Relaxed structures: Rb2HgGeSe4

In Rb2HgGeSe4, one Rb atom in 8 (8-fold site) was replaced by Sr or Ra. All runs used one cell of 32 atoms, in which the atoms and the lattice relaxed.

Rb2HgGeSe4 (I-4), relaxed in PBEsol (our DFT code):
{"group": "I-4", "cell": {"a": 7.741, "c": 8.442}, "sites": [["Ge", "2c", 0, 0.5, 0.25], ["Hg", "2b", 0, 0, 0.5], ["Rb", "2a", 0, 0, 0], ["Rb", "2d", 0, 0.5, 0.75], ["Se", "8g", 0.153, 0.2826, 0.3904]]}

Rb2HgGeSe4 (I-4), relaxed in MS0 (VASP):
{"group": "I-4", "cell": {"a": 7.794, "c": 8.699}, "sites": [["Ge", "2c", 0, 0.5, 0.25], ["Hg", "2b", 0, 0, 0.5], ["Rb", "2a", 0, 0, 0], ["Rb", "2d", 0, 0.5, 0.75], ["Se", "8g", 0.1476, 0.283, 0.389]]}

Sr substituting for Rb (8-fold site) in Rb2HgGeSe4 (I-4), 1 in 8, relaxed in PBEsol (our DFT code):
{"group": "I-4", "cell": {"a": 11.047, "c": 16.539}, "sites": [["Ge", "4e", 0, 0, 0.2362], ["Ge", "4f", 0, 0.5, 0.504], ["Hg", "8g", 0.2402, 0.7564, 0.3806], ["Rb", "2b", 0, 0, 0.5], ["Rb", "2c", 0, 0.5, 0.25], ["Rb", "2d", 0, 0.5, 0.75], ["Rb", "8g", 0.243, 0.2554, 0.3728], ["Se", "8g", 0.0267, 0.313, 0.5751], ["Se", "8g", 0.0314, 0.8273, 0.8476], ["Se", "8g", 0.032, 0.8161, 0.3094], ["Se", "8g", 0.036, 0.3123, 0.0658], ["Sr", "2a", 0, 0, 0]]}

Sr substituting for Rb (8-fold site) in Rb2HgGeSe4 (I-4), 1 in 8, relaxed in r2SCAN (VASP):
{"group": "I-4", "cell": {"a": 11.073, "c": 16.761}, "sites": [["Ge", "4e", 0, 0, 0.24], ["Ge", "4f", 0, 0.5, 0.5025], ["Hg", "8g", 0.2405, 0.7545, 0.4048], ["Rb", "2b", 0, 0, 0.5], ["Rb", "2c", 0, 0.5, 0.25], ["Rb", "2d", 0, 0.5, 0.75], ["Rb", "8g", 0.2476, 0.2492, 0.333], ["Se", "8g", 0.0208, 0.3153, 0.574], ["Se", "8g", 0.024, 0.3154, 0.0699], ["Se", "8g", 0.0347, 0.8293, 0.8438], ["Se", "8g", 0.0382, 0.8218, 0.3161], ["Sr", "2a", 0, 0, 0]]}

Sr substituting for Rb (8-fold site) in Rb2HgGeSe4 (I-4), 1 in 8, relaxed in MS0 (VASP):
{"group": "I-4", "cell": {"a": 11.122, "c": 16.95}, "sites": [["Ge", "4e", 0, 0, 0.2381], ["Ge", "4f", 0, 0.5, 0.5026], ["Hg", "8g", 0.2398, 0.7561, 0.3966], ["Rb", "2b", 0, 0, 0.5], ["Rb", "2c", 0, 0.5, 0.25], ["Rb", "2d", 0, 0.5, 0.75], ["Rb", "8g", 0.2461, 0.2521, 0.3446], ["Se", "8g", 0.0255, 0.3161, 0.5742], ["Se", "8g", 0.0314, 0.3161, 0.0687], ["Se", "8g", 0.036, 0.8305, 0.8448], ["Se", "8g", 0.0391, 0.8214, 0.3127], ["Sr", "2a", 0, 0, 0]]}

Sr substituting for Rb (8-fold site) in Rb2HgGeSe4 (I-4), 1 in 8, relaxed in HSE06 (our DFT code):
{"group": "I-4", "cell": {"a": 11.083, "c": 17.071}, "sites": [["Ge", "4e", 0, 0, 0.2361], ["Ge", "4f", 0, 0.5, 0.5038], ["Hg", "8g", 0.2391, 0.7558, 0.3941], ["Rb", "2b", 0, 0, 0.5], ["Rb", "2c", 0, 0.5, 0.25], ["Rb", "2d", 0, 0.5, 0.75], ["Rb", "8g", 0.2449, 0.2534, 0.3486], ["Se", "8g", 0.0243, 0.3157, 0.5748], ["Se", "8g", 0.0308, 0.3165, 0.0676], ["Se", "8g", 0.0334, 0.8304, 0.8461], ["Se", "8g", 0.0368, 0.8214, 0.3099], ["Sr", "2a", 0, 0, 0]]}

Ra substituting for Rb (8-fold site) in Rb2HgGeSe4 (I-4), 1 in 8, relaxed in PBEsol (our DFT code):
{"group": "I-4", "cell": {"a": 10.939, "c": 16.931}, "sites": [["Ge", "4e", 0, 0, 0.2457], ["Ge", "4f", 0, 0.5, 0.5028], ["Hg", "8g", 0.2437, 0.7536, 0.4001], ["Ra", "2a", 0, 0, 0], ["Rb", "2b", 0, 0, 0.5], ["Rb", "2c", 0, 0.5, 0.25], ["Rb", "2d", 0, 0.5, 0.75], ["Rb", "8g", 0.2484, 0.249, 0.3334], ["Se", "8g", 0.021, 0.3142, 0.5745], ["Se", "8g", 0.0239, 0.3137, 0.0703], ["Se", "8g", 0.0382, 0.8221, 0.8332], ["Se", "8g", 0.0391, 0.8167, 0.3188]]}

Ra substituting for Rb (8-fold site) in Rb2HgGeSe4 (I-4), 1 in 8, relaxed in r2SCAN (VASP):
{"group": "I-4", "cell": {"a": 11.025, "c": 17.187}, "sites": [["Ge", "4e", 0, 0, 0.2461], ["Ge", "4f", 0, 0.5, 0.5025], ["Hg", "8g", 0.2431, 0.7537, 0.4028], ["Ra", "2a", 0, 0, 0], ["Rb", "2b", 0, 0, 0.5], ["Rb", "2c", 0, 0.5, 0.25], ["Rb", "2d", 0, 0.5, 0.75], ["Rb", "8g", 0.2486, 0.2488, 0.3315], ["Se", "8g", 0.02, 0.3163, 0.5734], ["Se", "8g", 0.0225, 0.3164, 0.0702], ["Se", "8g", 0.0387, 0.8241, 0.8316], ["Se", "8g", 0.0391, 0.8197, 0.3189]]}

Ra substituting for Rb (8-fold site) in Rb2HgGeSe4 (I-4), 1 in 8, relaxed in MS0 (VASP):
{"group": "I-4", "cell": {"a": 11.051, "c": 17.366}, "sites": [["Ge", "4e", 0, 0, 0.2458], ["Ge", "4f", 0, 0.5, 0.5007], ["Hg", "8g", 0.2437, 0.7549, 0.3984], ["Ra", "2a", 0, 0, 0], ["Rb", "2b", 0, 0, 0.5], ["Rb", "2c", 0, 0.5, 0.25], ["Rb", "2d", 0, 0.5, 0.75], ["Rb", "8g", 0.2479, 0.2487, 0.3365], ["Se", "8g", 0.0243, 0.3173, 0.5724], ["Se", "8g", 0.0282, 0.3162, 0.0707], ["Se", "8g", 0.0396, 0.8254, 0.832], ["Se", "8g", 0.0411, 0.8198, 0.3175]]}

Ra substituting for Rb (8-fold site) in Rb2HgGeSe4 (I-4), 1 in 8, relaxed in HSE06 (our DFT code):
{"group": "I-4", "cell": {"a": 11.021, "c": 17.48}, "sites": [["Ge", "4e", 0, 0, 0.2439], ["Ge", "4f", 0, 0.5, 0.5032], ["Hg", "8g", 0.2423, 0.7542, 0.3966], ["Ra", "2a", 0, 0, 0], ["Rb", "2b", 0, 0, 0.5], ["Rb", "2c", 0, 0.5, 0.25], ["Rb", "2d", 0, 0.5, 0.75], ["Rb", "8g", 0.2474, 0.2504, 0.338], ["Se", "8g", 0.0226, 0.3173, 0.5738], ["Se", "8g", 0.0262, 0.3174, 0.0688], ["Se", "8g", 0.0386, 0.8251, 0.833], ["Se", "8g", 0.0397, 0.8195, 0.3154]]}
